Relaxed structures: OsSnS

In OsSnS, every S atom was replaced by O, Se or Te. Each began in the structure of OsSnS, and the atoms and the lattice relaxed within its symmetry.

OsSnTe (Pmn21), relaxed in PBEsol (Quantum ESPRESSO):
{"group": "Pmn2_1", "cell": {"a": 3.22, "b": 6.023, "c": 6.705}, "sites": [["Os", "2a", 0, 0.7356, 0.0077], ["Sn", "2a", 0, 0.9444, 0.3509], ["Te", "2a", 0, 0.5735, 0.6413]]}

OsSnSe (Pmn21), held on the lattice of OsSnS, relaxed in PBEsol (Quantum ESPRESSO):
{"group": "Pmn2_1", "cell": {"a": 3.054, "b": 5.611, "c": 6.256}, "sites": [["Os", "2a", 0, 0.7164, 0.0021], ["Se", "2a", 0, 0.5761, 0.6384], ["Sn", "2a", 0, 0.9314, 0.3594]]}
